Relaxed structures: SeS

Hydrostatic pressure was applied to SeS. The atoms and the lattice relaxed at each pressure.

SeS (P2), relaxed in PBE+D3(BJ) (GPAW) (doubtful):
{"group": "P2", "cell": {"a": 4.782, "b": 4.089, "c": 7.271, "beta": 90.16}, "sites": [["S", "1b", 0, 0.7143, 0.5], ["S", "2e", 0.3446, 0.893, 0.1006], ["Se", "1a", 0, 0.2405, 0], ["Se", "2e", 0.3268, 0.3796, 0.6192]]}

SeS (P2), at 1.5 GPa, relaxed in PBE+D3(BJ) (GPAW) (doubtful):
{"group": "P2", "cell": {"a": 4.816, "b": 3.931, "c": 6.953, "beta": 90.26}, "sites": [["S", "1b", 0, 0.7261, 0.5], ["S", "2e", 0.3454, 0.8862, 0.1055], ["Se", "1a", 0, 0.2492, 0], ["Se", "2e", 0.3266, 0.3761, 0.6243]]}

SeS (P2), at 3 GPa, relaxed in PBE+D3(BJ) (GPAW) (doubtful):
{"group": "P2", "cell": {"a": 4.839, "b": 3.831, "c": 6.753, "beta": 90.32}, "sites": [["S", "1b", 0, 0.7349, 0.5], ["S", "2e", 0.3459, 0.8814, 0.109], ["Se", "1a", 0, 0.2547, 0], ["Se", "2e", 0.3263, 0.3738, 0.6275]]}

SeS (P2), at 4.5 GPa, relaxed in PBE+D3(BJ) (GPAW) (doubtful):
{"group": "P2", "cell": {"a": 4.854, "b": 3.758, "c": 6.606, "beta": 90.38}, "sites": [["S", "1b", 0, 0.742, 0.5], ["S", "2e", 0.3463, 0.8777, 0.1117], ["Se", "1a", 0, 0.2586, 0], ["Se", "2e", 0.3262, 0.372, 0.6298]]}
